Relaxed structures: Ta5VPt2

In Ta5VPt2, one Pt atom in 8 was replaced by Al or Pd. All runs used one cell of 32 atoms, in which the atoms and the lattice relaxed.

Al substituting for Pt in Ta5VPt2 (P-4m2), 1 in 8, spin-polarized, relaxed in r2SCAN:
{"group": "Imm2", "cell": {"a": 10.261, "b": 10.271, "c": 10.142}, "sites": [["Al", "2a", 0, 0, 0.8753], ["Pt", "2a", 0, 0, 0.3745], ["Pt", "2b", 0, 0.5, 0.3743], ["Pt", "2b", 0, 0.5, 0.874], ["Pt", "8e", 0.2491, 0.2477, 0.1245], ["Ta", "4c", 0.2446, 0, 0.7477], ["Ta", "4c", 0.2487, 0.5, 0.7512], ["Ta", "4d", 0, 0.1268, 0.1201], ["Ta", "4d", 0, 0.127, 0.6289], ["Ta", "4d", 0, 0.3763, 0.124], ["Ta", "4d", 0, 0.3765, 0.6216], ["Ta", "8e", 0.1239, 0.2482, 0.3777], ["Ta", "8e", 0.1263, 0.2449, 0.8763], ["V", "4c", 0.244, 0, 0.0023], ["V", "4c", 0.2482, 0.5, 0.9982]]}

Al substituting for Pt in Ta5VPt2 (P-4m2), 1 in 8, spin-polarized, relaxed in PBEsol:
{"group": "Imm2", "cell": {"a": 10.209, "b": 10.211, "c": 10.066}, "sites": [["Al", "2a", 0, 0, 0.876], ["Pt", "2a", 0, 0, 0.3758], ["Pt", "2b", 0, 0.5, 0.3753], ["Pt", "2b", 0, 0.5, 0.8753], ["Pt", "8e", 0.2495, 0.2489, 0.124], ["Ta", "4c", 0.2456, 0, 0.7466], ["Ta", "4c", 0.2484, 0.5, 0.7515], ["Ta", "4d", 0, 0.1268, 0.6283], ["Ta", "4d", 0, 0.1269, 0.1206], ["Ta", "4d", 0, 0.3762, 0.6217], ["Ta", "4d", 0, 0.3763, 0.1249], ["Ta", "8e", 0.1242, 0.2478, 0.3771], ["Ta", "8e", 0.1268, 0.2454, 0.8763], ["V", "4c", 0.243, 0, 0.0025], ["V", "4c", 0.2467, 0.5, 0.9981]]}

Pd substituting for Pt in Ta5VPt2 (P-4m2), 1 in 8, spin-polarized, relaxed in r2SCAN:
{"group": "Imm2", "cell": {"a": 10.271, "b": 10.271, "c": 10.153}, "sites": [["Pd", "2a", 0, 0, 0.3749], ["Pt", "2a", 0, 0, 0.8757], ["Pt", "2b", 0, 0.5, 0.3757], ["Pt", "2b", 0, 0.5, 0.8756], ["Pt", "8e", 0.2499, 0.2499, 0.1245], ["Ta", "4c", 0.125, 0, 0.6271], ["Ta", "4c", 0.1251, 0.5, 0.1274], ["Ta", "4c", 0.1251, 0.5, 0.6271], ["Ta", "4c", 0.1251, 0, 0.1268], ["Ta", "4d", 0, 0.2503, 0.9998], ["Ta", "4d", 0, 0.2503, 0.5005], ["Ta", "8e", 0.2497, 0.375, 0.873], ["Ta", "8e", 0.2499, 0.125, 0.8727], ["V", "4d", 0, 0.25, 0.7501], ["V", "4d", 0, 0.2502, 0.2498]]}

Pd substituting for Pt in Ta5VPt2 (P-4m2), 1 in 8, spin-polarized, relaxed in PBEsol:
{"group": "Imm2", "cell": {"a": 10.214, "b": 10.216, "c": 10.063}, "sites": [["Pd", "2a", 0, 0, 0.3739], ["Pt", "2a", 0, 0, 0.8746], ["Pt", "2b", 0, 0.5, 0.3745], ["Pt", "2b", 0, 0.5, 0.8744], ["Pt", "8e", 0.2498, 0.2498, 0.1256], ["Ta", "4c", 0.1251, 0, 0.6267], ["Ta", "4c", 0.1251, 0.5, 0.1267], ["Ta", "4c", 0.1251, 0.5, 0.6263], ["Ta", "4c", 0.1252, 0, 0.1266], ["Ta", "4d", 0, 0.2498, 0.5004], ["Ta", "4d", 0, 0.2501, 0.9999], ["Ta", "8e", 0.2498, 0.375, 0.8736], ["Ta", "8e", 0.2498, 0.125, 0.8733], ["V", "4d", 0, 0.2503, 0.7499], ["V", "4d", 0, 0.2511, 0.2498]]}
